Relaxed structures: LaFeRuGe2

One point defect at a time was put into LaFeRuGe2: Ge vacancy; Ru vacancy; C interstitial. The perfect cell has 25 atoms. Its lattice was held, and the atoms relaxed.

LaFeRuGe2 (I-4m2), relaxed in r2SCAN:
{"group": "I-4m2", "cell": {"a": 4.217, "c": 10.155}, "sites": [["Fe", "2d", 0, 0.5, 0.75], ["Ge", "4e", 0, 0, 0.3609], ["La", "2a", 0, 0, 0], ["Ru", "2c", 0, 0.5, 0.25]]}

LaFeRuGe2 (I-4m2), relaxed in PBEsol:
{"group": "I-4m2", "cell": {"a": 4.173, "c": 10.081}, "sites": [["Fe", "2d", 0, 0.5, 0.75], ["Ge", "4e", 0, 0, 0.3644], ["La", "2a", 0, 0, 0], ["Ru", "2c", 0, 0.5, 0.25]]}

A neutral Ge vacancy in LaFeRuGe2 (I-4m2), 25-atom cell, spin-polarized, relaxed in r2SCAN:
24
Lattice="2.1086 -6.3259 -5.0776 6.3259 2.1086 -5.0776 6.3259 2.1086 5.0776" pbc="T T T"
Fe 6.278 -4.211 -7.617
Ru 8.492 -2.207 -7.605
La 6.326 -2.109 -5.174
La 10.573 -2.089 -5.112
La 14.732 -2.113 -5.058
Ge 4.291 -4.255 -3.721
Ge 8.361 0.038 -3.721
Ge 12.652 0 -3.657
Ge 4.251 0.058 -3.734
Fe 4.265 -2.104 -2.512
Fe 8.387 -2.113 -2.512
Ru 10.486 0.098 -2.527
Fe 8.435 2.109 -2.526
Ru 6.339 -3.528 -2.428
Ru 6.313 -0.689 -2.428
Ge 6.301 1.884 -1.46
Ge 10.568 2.333 -1.46
Ge 2.102 -2.13 -1.346
Ge 10.55 -2.088 -1.346
La 4.246 0.005 0.019
La 8.405 -0.02 -0.034
Ge 6.293 2.051 1.344
Fe 6.374 -0.007 2.538
Ru 8.435 2.109 2.519

A neutral Ge vacancy in LaFeRuGe2 (I-4m2), 25-atom cell, spin-polarized, relaxed in PBEsol (doubtful):
24
Lattice="2.0866 -6.2598 -5.0406 6.2598 2.0866 -5.0406 6.2598 2.0866 5.0406" pbc="T T T"
Fe 6.239 -4.173 -7.558
Ru 8.375 -2.158 -7.551
La 6.26 -2.087 -5.164
La 10.424 -2.077 -5.055
La 6.257 2.072 -5.008
Ge 4.242 -4.207 -3.654
Ge 8.277 0.033 -3.654
Ge 12.52 0 -3.665
Ge 4.204 0.056 -3.696
Fe 4.206 -2.076 -2.511
Fe 8.314 -2.097 -2.511
Ru 10.404 0.071 -2.51
Fe 8.346 2.087 -2.532
Ru 6.289 -3.5 -2.383
Ru 6.231 -0.673 -2.383
Ge 6.255 1.875 -1.48
Ge 10.438 2.298 -1.48
Ge 2.075 -2.099 -1.358
Ge 10.444 -2.074 -1.358
La 4.176 0.015 0.032
La 8.355 -0.009 -0.014
Ge 6.229 2.031 1.345
Fe 6.28 0 2.523
Ru 8.346 2.087 2.504

A neutral Ru vacancy in LaFeRuGe2 (I-4m2), 25-atom cell, spin-polarized, relaxed in r2SCAN:
{"group": "I-4", "cell": {"a": 9.43, "c": 10.155}, "sites": [["Fe", "2b", 0, 0, 0.5], ["Fe", "8g", 0.101, 0.6951, 0.0007], ["Ge", "4f", 0, 0.5, 0.6176], ["Ge", "8g", 0.0935, 0.1867, 0.1081], ["Ge", "8g", 0.0958, 0.2009, 0.3806], ["La", "2c", 0, 0.5, 0.25], ["La", "8g", 0.0997, 0.1987, 0.7522], ["Ru", "8g", 0.1081, 0.7002, 0.4996]]}

A neutral Ru vacancy in LaFeRuGe2 (I-4m2), 25-atom cell, spin-polarized, relaxed in PBEsol:
{"group": "I-4", "cell": {"a": 9.331, "c": 10.081}, "sites": [["Fe", "2b", 0, 0, 0.5], ["Fe", "8g", 0.1026, 0.6944, 0.0018], ["Ge", "4f", 0, 0.5, 0.6134], ["Ge", "8g", 0.0899, 0.1791, 0.0944], ["Ge", "8g", 0.0954, 0.1977, 0.3833], ["La", "2c", 0, 0.5, 0.25], ["La", "8g", 0.1011, 0.201, 0.7488], ["Ru", "8g", 0.1074, 0.6994, 0.4979]]}

A neutral C interstitial in LaFeRuGe2 (I-4m2), 25-atom cell, relaxed in r2SCAN:
26
Lattice="2.1086 -6.3259 -5.0776 6.3259 2.1086 -5.0776 6.3259 2.1086 5.0776" pbc="T T T"
Ru 8.32 -2.098 -7.675
Fe 6.336 -4.011 -7.625
La 10.494 -2.121 -5.148
La 6.326 -2.109 -4.854
Ge 4.181 -4.241 -3.723
Ge 4.202 0.038 -3.708
Ge 8.471 0.024 -3.723
Ru 6.324 -4.287 -2.602
Fe 4.177 -2.115 -2.61
Fe 8.475 -2.102 -2.61
Ru 10.658 -0.011 -2.598
Ru 6.328 0.07 -2.602
Fe 8.435 2.109 -2.583
C 12.652 0 -2.238
Ge 6.326 -2.109 -1.618
Ge 2.142 -2.096 -1.399
Ge 10.51 -2.122 -1.399
Ge 6.374 2.124 -1.388
Ge 10.495 2.094 -1.388
La 4.203 0.045 -0.082
La 8.483 0.013 -0.07
Ge 6.326 -2.109 0.845
Ge 6.341 2.07 1.37
Fe 6.316 -0.206 2.53
Ru 8.435 2.109 2.504
La 6.34 2.063 4.996

A neutral C interstitial in LaFeRuGe2 (I-4m2), 25-atom cell, relaxed in PBEsol:
26
Lattice="2.0866 -6.2598 -5.0406 6.2598 2.0866 -5.0406 6.2598 2.0866 5.0406" pbc="T T T"
Fe 6.271 -3.983 -7.573
Ru 8.246 -2.076 -7.621
Ge 8.388 -4.151 -6.385
La 10.391 -2.096 -5.112
La 6.26 -2.087 -4.822
Ge 4.141 -4.197 -3.725
Ge 4.157 0.045 -3.707
Ge 8.378 0.024 -3.725
Ru 6.259 -4.255 -2.583
Fe 4.123 -2.093 -2.593
Fe 8.397 -2.08 -2.593
Ru 10.534 -0.011 -2.58
Ru 6.261 0.082 -2.583
Fe 8.346 2.087 -2.562
C 12.52 0 -2.21
Ge 6.26 -2.087 -1.608
Ge 2.109 -2.077 -1.36
Ge 10.41 -2.096 -1.36
Ge 10.391 2.064 -1.344
La 4.161 0.04 -0.086
La 8.389 0.009 -0.071
Ge 6.26 -2.087 0.839
Ge 6.276 2.041 1.334
Fe 6.249 -0.19 2.508
Ru 8.346 2.087 2.488
La 6.272 2.047 4.954
